Relaxed structures: In2AlGaP2Sb2

Biaxial strain was applied to In2AlGaP2Sb2 in the (010) plane. Positive strain is tensile. Indices refer to the conventional cell of the ordered crystal (Cm). The atoms and the rest of the lattice relaxed, so that the only stress is the imposed one.

In2AlGaP2Sb2 (Cm), relaxed in HSE06:
{"group": "Cm", "cell": {"a": 14.151, "b": 4.236, "c": 7.354, "beta": 100.01}, "sites": [["Al", "2a", 0.2403, 0, 0.7286], ["Ga", "2a", 0.491, 0.5, 0.0168], ["In", "2a", 0.0096, 0.5, 0.489], ["In", "2a", 0.2604, 0.5, 0.2666], ["P", "2a", 0.194, 0.5, 0.5709], ["P", "2a", 0.4445, 0.5, 0.3105], ["Sb", "2a", 0.18, 0, 0.0507], ["Sb", "2a", 0.4302, 0, 0.8169]]}

In2AlGaP2Sb2 (Cm), -0.8% biaxial strain in the (010) plane, relaxed in HSE06:
{"group": "Cm", "cell": {"a": 14.038, "b": 4.257, "c": 7.295, "beta": 100.01}, "sites": [["Al", "2a", 0.24, 0, 0.7276], ["Ga", "2a", 0.4906, 0.5, 0.0161], ["In", "2a", 0.0095, 0.5, 0.4884], ["In", "2a", 0.2602, 0.5, 0.2658], ["P", "2a", 0.1943, 0.5, 0.5718], ["P", "2a", 0.4449, 0.5, 0.3116], ["Sb", "2a", 0.1802, 0, 0.0512], ["Sb", "2a", 0.4303, 0, 0.8175]]}

In2AlGaP2Sb2 (Cm), -0.8% biaxial strain in the (010) plane, relaxed in PBEsol:
{"group": "Cm", "cell": {"a": 13.984, "b": 4.246, "c": 7.262, "beta": 100.04}, "sites": [["Al", "2a", 0.2396, 0, 0.7265], ["Ga", "2a", 0.4904, 0.5, 0.0167], ["In", "2a", 0.0097, 0.5, 0.4885], ["In", "2a", 0.2604, 0.5, 0.2657], ["P", "2a", 0.1946, 0.5, 0.5717], ["P", "2a", 0.445, 0.5, 0.3121], ["Sb", "2a", 0.1799, 0, 0.051], ["Sb", "2a", 0.4304, 0, 0.8179]]}

In2AlGaP2Sb2 (Cm), -0.8% biaxial strain in the (010) plane, relaxed in r2SCAN:
{"group": "Cm", "cell": {"a": 14.048, "b": 4.259, "c": 7.296, "beta": 100.0}, "sites": [["Al", "2a", 0.2399, 0, 0.7274], ["Ga", "2a", 0.4906, 0.5, 0.0163], ["In", "2a", 0.0096, 0.5, 0.4885], ["In", "2a", 0.2603, 0.5, 0.2657], ["P", "2a", 0.1946, 0.5, 0.5722], ["P", "2a", 0.445, 0.5, 0.311], ["Sb", "2a", 0.1799, 0, 0.0509], ["Sb", "2a", 0.4303, 0, 0.8181]]}

In2AlGaP2Sb2 (Cm), -1.6% biaxial strain in the (010) plane, relaxed in HSE06:
{"group": "Cm", "cell": {"a": 13.925, "b": 4.279, "c": 7.236, "beta": 100.01}, "sites": [["Al", "2a", 0.2396, 0, 0.7265], ["Ga", "2a", 0.4901, 0.5, 0.0154], ["In", "2a", 0.0094, 0.5, 0.4876], ["In", "2a", 0.26, 0.5, 0.2651], ["P", "2a", 0.1947, 0.5, 0.5729], ["P", "2a", 0.4453, 0.5, 0.3126], ["Sb", "2a", 0.1804, 0, 0.0517], ["Sb", "2a", 0.4305, 0, 0.8181]]}

In2AlGaP2Sb2 (Cm), -1.6% biaxial strain in the (010) plane, relaxed in PBEsol:
{"group": "Cm", "cell": {"a": 13.871, "b": 4.27, "c": 7.204, "beta": 100.04}, "sites": [["Al", "2a", 0.2392, 0, 0.7251], ["Ga", "2a", 0.4899, 0.5, 0.0159], ["In", "2a", 0.0096, 0.5, 0.4879], ["In", "2a", 0.2602, 0.5, 0.2648], ["P", "2a", 0.195, 0.5, 0.5728], ["P", "2a", 0.4454, 0.5, 0.3134], ["Sb", "2a", 0.1801, 0, 0.0514], ["Sb", "2a", 0.4305, 0, 0.8187]]}

In2AlGaP2Sb2 (Cm), -1.6% biaxial strain in the (010) plane, relaxed in r2SCAN:
{"group": "Cm", "cell": {"a": 13.935, "b": 4.282, "c": 7.238, "beta": 100.0}, "sites": [["Al", "2a", 0.2395, 0, 0.7263], ["Ga", "2a", 0.4901, 0.5, 0.0155], ["In", "2a", 0.0095, 0.5, 0.4878], ["In", "2a", 0.26, 0.5, 0.265], ["P", "2a", 0.195, 0.5, 0.5733], ["P", "2a", 0.4454, 0.5, 0.3121], ["Sb", "2a", 0.1801, 0, 0.0514], ["Sb", "2a", 0.4304, 0, 0.8187]]}

In2AlGaP2Sb2 (Cm), -2.4% biaxial strain in the (010) plane, relaxed in HSE06:
{"group": "Cm", "cell": {"a": 13.811, "b": 4.303, "c": 7.177, "beta": 100.01}, "sites": [["Al", "2a", 0.2392, 0, 0.7253], ["Ga", "2a", 0.4897, 0.5, 0.0146], ["In", "2a", 0.0093, 0.5, 0.4868], ["In", "2a", 0.2597, 0.5, 0.2643], ["P", "2a", 0.1951, 0.5, 0.5741], ["P", "2a", 0.4457, 0.5, 0.3139], ["Sb", "2a", 0.1807, 0, 0.0523], ["Sb", "2a", 0.4306, 0, 0.8188]]}

In2AlGaP2Sb2 (Cm), -2.4% biaxial strain in the (010) plane, relaxed in PBEsol:
{"group": "Cm", "cell": {"a": 13.759, "b": 4.297, "c": 7.145, "beta": 100.04}, "sites": [["Al", "2a", 0.2388, 0, 0.7236], ["Ga", "2a", 0.4894, 0.5, 0.0152], ["In", "2a", 0.0095, 0.5, 0.4871], ["In", "2a", 0.2599, 0.5, 0.2638], ["P", "2a", 0.1956, 0.5, 0.5741], ["P", "2a", 0.4459, 0.5, 0.3148], ["Sb", "2a", 0.1804, 0, 0.0519], ["Sb", "2a", 0.4307, 0, 0.8196]]}

In2AlGaP2Sb2 (Cm), -2.4% biaxial strain in the (010) plane, relaxed in r2SCAN:
{"group": "Cm", "cell": {"a": 13.822, "b": 4.306, "c": 7.179, "beta": 100.0}, "sites": [["Al", "2a", 0.2391, 0, 0.725], ["Ga", "2a", 0.4897, 0.5, 0.0148], ["In", "2a", 0.0094, 0.5, 0.487], ["In", "2a", 0.2598, 0.5, 0.2641], ["P", "2a", 0.1954, 0.5, 0.5745], ["P", "2a", 0.4458, 0.5, 0.3133], ["Sb", "2a", 0.1803, 0, 0.0519], ["Sb", "2a", 0.4305, 0, 0.8195]]}

In2AlGaP2Sb2 (Cm), -2.4% biaxial strain in the (010) plane, other dimensions held, relaxed in HSE06:
{"group": "Cm", "cell": {"a": 13.811, "b": 4.236, "c": 7.177, "beta": 100.01}, "sites": [["Al", "2a", 0.2394, 0, 0.7259], ["Ga", "2a", 0.49, 0.5, 0.0154], ["In", "2a", 0.0096, 0.5, 0.4882], ["In", "2a", 0.2602, 0.5, 0.2652], ["P", "2a", 0.1949, 0.5, 0.573], ["P", "2a", 0.4454, 0.5, 0.3132], ["Sb", "2a", 0.1802, 0, 0.0511], ["Sb", "2a", 0.4302, 0, 0.818]]}

In2AlGaP2Sb2 (Cm), -2.4% biaxial strain in the (010) plane, other dimensions held, relaxed in PBEsol:
{"group": "Cm", "cell": {"a": 13.759, "b": 4.223, "c": 7.145, "beta": 100.04}, "sites": [["Al", "2a", 0.239, 0, 0.7245], ["Ga", "2a", 0.4897, 0.5, 0.0162], ["In", "2a", 0.0099, 0.5, 0.4887], ["In", "2a", 0.2605, 0.5, 0.2646], ["P", "2a", 0.1953, 0.5, 0.5727], ["P", "2a", 0.4456, 0.5, 0.3141], ["Sb", "2a", 0.1798, 0, 0.0506], ["Sb", "2a", 0.4302, 0, 0.8187]]}

In2AlGaP2Sb2 (Cm), -2.4% biaxial strain in the (010) plane, other dimensions held, relaxed in r2SCAN:
{"group": "Cm", "cell": {"a": 13.822, "b": 4.238, "c": 7.179, "beta": 100.0}, "sites": [["Al", "2a", 0.2393, 0, 0.7257], ["Ga", "2a", 0.49, 0.5, 0.0156], ["In", "2a", 0.0097, 0.5, 0.4884], ["In", "2a", 0.2603, 0.5, 0.265], ["P", "2a", 0.1952, 0.5, 0.5733], ["P", "2a", 0.4456, 0.5, 0.3126], ["Sb", "2a", 0.1798, 0, 0.0508], ["Sb", "2a", 0.4302, 0, 0.8186]]}
